Relaxed structures: Ga4AsP3

One point defect at a time was put into Ga4AsP3: As vacancy; Ga vacancy; O interstitial. The perfect cell has 32 atoms. Its lattice was held, and the atoms relaxed.

A neutral As vacancy in Ga4AsP3 (P-43m), 32-atom cell, spin-polarized, relaxed in PBE (VASP):
{"group": "I-43m", "cell": {"a": 11.131}, "sites": [["As", "6b", 0, 0, 0.5], ["Ga", "8c", 0.1157, 0.1157, 0.1157], ["Ga", "24g", 0.1278, 0.3711, 0.3711], ["P", "24g", 0.0006, 0.2469, 0.7531]]}

A neutral Ga vacancy in Ga4AsP3 (P-43m), 32-atom cell, spin-polarized, relaxed in PBE (VASP):
{"group": "R3m", "cell": {"a": 15.742, "c": 9.64}, "sites": [["As", "3a", 0, 0, 0.2185], ["As", "9b", 0.1669, 0.3338, 0.586], ["Ga", "9b", 0.0811, 0.1621, 0.6741], ["Ga", "9b", 0.1646, 0.0823, 0.3299], ["Ga", "9b", 0.167, 0.3339, 0.3292], ["Ga", "18c", 0.0048, 0.2509, 0.002], ["P", "9b", 0.0817, 0.1634, 0.9221], ["P", "9b", 0.1651, 0.0825, 0.5822], ["P", "18c", 0.0001, 0.2495, 0.2506]]}

A neutral O interstitial in Ga4AsP3 (P-43m), 32-atom cell, relaxed in PBE (VASP):
33
Lattice="-5.5655 -5.5655 -5.5655 -5.5655 5.5655 5.5655 -5.5655 5.5655 -5.5655" pbc="T T T"
Ga -11.109 -0.003 -11.064
P -9.718 -1.388 -9.701
P -12.496 1.386 -9.693
Ga -8.345 0.011 -8.313
Ga -11.077 2.756 -8.322
P -9.665 1.434 -6.921
As -12.5 4.187 -6.926
As -6.933 4.171 -6.934
Ga -11.006 0.091 -5.52
Ga -8.326 2.777 -5.494
Ga -11.058 5.585 -5.508
P -6.928 1.386 -4.138
P -9.723 4.155 -4.13
P -12.463 6.927 -4.101
P -4.148 -1.31 -4.03
Ga -11.242 2.714 -2.94
Ga -8.36 -0.028 -2.831
Ga -5.509 2.752 -2.765
Ga -8.35 5.572 -2.751
Ga -11.068 8.311 -2.769
Ga -2.791 0.083 -2.715
P -9.956 1.24 -1.613
As -12.472 4.151 -1.362
As -6.813 4.267 -1.351
P -9.727 6.954 -1.372
P -4.145 1.422 -1.325
O -9.228 2.514 -1.006
Ga -8.401 8.346 0.007
Ga -2.765 2.759 0.064
Ga -11.059 5.584 0.062
Ga -8.073 3.056 0.338
P -7.039 6.928 1.312
P -4.154 4.147 1.396
